Relaxed structures: CuAlTe2

A uniaxial stress strained CuAlTe2 along [001]. Positive strain is tensile. The atoms and the rest of the lattice relaxed, so that the only stress is the imposed one.

CuAlTe2 (I-42d), -0.75% uniaxial strain along [001], relaxed in HSE06 (VASP):
{"group": "I-42d", "cell": {"a": 6.089, "c": 11.917}, "sites": [["Al", "4b", 0, 0, 0.5], ["Cu", "4a", 0, 0, 0], ["Te", "8d", 0.2464, 0.75, 0.125]]}

CuAlTe2 (I-42d), -0.75% uniaxial strain along [001], relaxed in PBEsol (GPAW):
{"group": "I-42d", "cell": {"a": 6.015, "c": 11.857}, "sites": [["Al", "4b", 0, 0, 0.5], ["Cu", "4a", 0, 0, 0], ["Te", "8d", 0.2377, 0.75, 0.125]]}

CuAlTe2 (I-42d), -0.75% uniaxial strain along [001], relaxed in r2SCAN (VASP):
{"group": "I-42d", "cell": {"a": 6.058, "c": 11.914}, "sites": [["Al", "4b", 0, 0, 0.5], ["Cu", "4a", 0, 0, 0], ["Te", "8d", 0.242, 0.75, 0.125]]}

CuAlTe2 (I-42d), -1.5% uniaxial strain along [001], relaxed in HSE06 (VASP):
{"group": "I-42d", "cell": {"a": 6.106, "c": 11.827}, "sites": [["Al", "4b", 0, 0, 0.5], ["Cu", "4a", 0, 0, 0], ["Te", "8d", 0.2465, 0.75, 0.125]]}

CuAlTe2 (I-42d), -1.5% uniaxial strain along [001], relaxed in PBEsol (GPAW):
{"group": "I-42d", "cell": {"a": 6.032, "c": 11.768}, "sites": [["Al", "4b", 0, 0, 0.5], ["Cu", "4a", 0, 0, 0], ["Te", "8d", 0.2378, 0.75, 0.125]]}

CuAlTe2 (I-42d), -1.5% uniaxial strain along [001], relaxed in r2SCAN (VASP):
{"group": "I-42d", "cell": {"a": 6.075, "c": 11.824}, "sites": [["Al", "4b", 0, 0, 0.5], ["Cu", "4a", 0, 0, 0], ["Te", "8d", 0.2421, 0.75, 0.125]]}

CuAlTe2 (I-42d), -2.25% uniaxial strain along [001], relaxed in HSE06 (VASP):
{"group": "I-42d", "cell": {"a": 6.124, "c": 11.737}, "sites": [["Al", "4b", 0, 0, 0.5], ["Cu", "4a", 0, 0, 0], ["Te", "8d", 0.2467, 0.75, 0.125]]}

CuAlTe2 (I-42d), -2.25% uniaxial strain along [001], relaxed in PBEsol (GPAW):
{"group": "I-42d", "cell": {"a": 6.049, "c": 11.678}, "sites": [["Al", "4b", 0, 0, 0.5], ["Cu", "4a", 0, 0, 0], ["Te", "8d", 0.238, 0.75, 0.125]]}

CuAlTe2 (I-42d), -2.25% uniaxial strain along [001], relaxed in r2SCAN (VASP):
{"group": "I-42d", "cell": {"a": 6.092, "c": 11.734}, "sites": [["Al", "4b", 0, 0, 0.5], ["Cu", "4a", 0, 0, 0], ["Te", "8d", 0.2423, 0.75, 0.125]]}

CuAlTe2 (I-42d), -2.25% uniaxial strain along [001], other dimensions held, relaxed in HSE06 (VASP):
{"group": "I-42d", "cell": {"a": 6.066, "c": 11.737}, "sites": [["Al", "4b", 0, 0, 0.5], ["Cu", "4a", 0, 0, 0], ["Te", "8d", 0.2456, 0.75, 0.125]]}

CuAlTe2 (I-42d), -2.25% uniaxial strain along [001], other dimensions held, relaxed in PBEsol (GPAW):
{"group": "I-42d", "cell": {"a": 5.998, "c": 11.678}, "sites": [["Al", "4b", 0, 0, 0.5], ["Cu", "4a", 0, 0, 0], ["Te", "8d", 0.2375, 0.75, 0.125]]}

CuAlTe2 (I-42d), -2.25% uniaxial strain along [001], other dimensions held, relaxed in r2SCAN (VASP):
{"group": "I-42d", "cell": {"a": 6.042, "c": 11.734}, "sites": [["Al", "4b", 0, 0, 0.5], ["Cu", "4a", 0, 0, 0], ["Te", "8d", 0.2416, 0.75, 0.125]]}
